Relaxed structures: K2Be2AsP

In K2Be2AsP, one As atom in 4 was replaced by Ge or Te. All runs used one cell of 24 atoms, in which the atoms and the lattice relaxed.

Ge substituting for As in K2Be2AsP (P-6m2), 1 in 4, spin-polarized, relaxed in PBEsol (VASP):
{"group": "P-6m2", "cell": {"a": 7.588, "c": 10.34}, "sites": [["As", "3j", 0.5012, 0.0025, 0], ["Be", "1b", 0, 0, 0.5], ["Be", "1e", "2/3", "1/3", 0], ["Be", "3j", 0.1686, 0.3372, 0], ["Be", "3k", 0.0002, 0.5001, 0.5], ["Ge", "1a", 0, 0, 0], ["K", "2h", "1/3", "2/3", 0.2537], ["K", "6n", 0.3338, 0.1669, 0.2553], ["P", "1f", "2/3", "1/3", 0.5], ["P", "3k", 0.1668, 0.3336, 0.5]]}

Te substituting for As in K2Be2AsP (P-6m2), 1 in 4, spin-polarized, relaxed in PBEsol (VASP):
{"group": "P-6m2", "cell": {"a": 7.649, "c": 10.37}, "sites": [["As", "3j", 0.5017, 0.0035, 0], ["Be", "1b", 0, 0, 0.5], ["Be", "1e", "2/3", "1/3", 0], ["Be", "3j", 0.1787, 0.3575, 0], ["Be", "3k", 0.0006, 0.5003, 0.5], ["K", "2h", "1/3", "2/3", 0.2581], ["K", "6n", 0.3382, 0.1691, 0.2595], ["P", "1f", "2/3", "1/3", 0.5], ["P", "3k", 0.1666, 0.3332, 0.5], ["Te", "1a", 0, 0, 0]]}
